Computed properties of FeCdIn5 (Ama2)

This crystal was modelled from FeAl6 (Cmcm) by replacing 16.7% of the Al by Cd in an ordered pattern, then replacing Al by In.

VASP relaxed the cell in r2SCAN, with PBE PAW potentials (Fe, Cd, In_d), a 450 eV cutoff, Gaussian smearing of 0.1 eV. A copy was also relaxed with PBEsol (VASP) and the machine-learned potential PET-OMat-S.

Computing times, on virtual CPUs of a shared Intel Xeon server
Method | k-points | One run
r2SCAN (VASP) | 6×6×3 | 6.3 min on 16 CPUs
PBEsol (VASP) | 6×6×3 | 2.8 min on 12 CPUs
PET-OMat-S | n/a | under 1 s on 1 CPU
One run is the wall time to compute the 14-atom cell from scratch, at fixed geometry with those k-points, plus any analysis of its bands, orbitals and charges, which differs between methods.

A machine-learned potential finds that this structure, once disturbed, distorts and gains at least 31 meV per atom. r2SCAN tends to overstate a metal's moments. The density of states is a broadened average over interpolated bands, and can be 20% or more from the value at the Fermi level itself. The spins were started parallel, and another order may lie lower.

The crystal is orthorhombic (Ama2). Its primitive cell in extended XYZ format, in Å:
14
Lattice="4.3808 -3.7857 0 4.3808 3.7857 0 0 0 9.6923" pbc="T T T"
In 1.477 0 0
In 7.195 0 0
In 7.195 0 4.846
In 1.477 0 4.846
In 4.361 -1.076 0.947
In 4.361 1.076 8.746
In 4.361 1.076 5.793
In 4.361 -1.076 3.899
In 2.92 -1.72 7.269
In 2.92 1.72 2.423
Cd 6.008 1.777 2.423
Cd 6.008 -1.777 7.269
Fe 4.343 -3.421 2.423
Fe 4.343 3.421 7.269

Property | r2SCAN | PBEsol | PET-OMat-S
Formation energy (eV/atom) | 0.141 | 0.138 | 0.144
Spin moment per atom (μB) | 0.37 | 0.24 | n/a
Volume per atom (Å³) | 22.96 | 21.60 | 22.83
Density of states within 0.4 eV of E_F (states/eV per atom) | 0.51 | 0.60 | n/a

It has no band gap in r2SCAN, and the states at the Fermi level are mainly Fe d and In p.

At 0 K, PET-OMat-S finds it unstable, with imaginary vibration in a supercell of 56 atoms (down to 42i cm⁻¹). In r2SCAN it is unstable against its elements.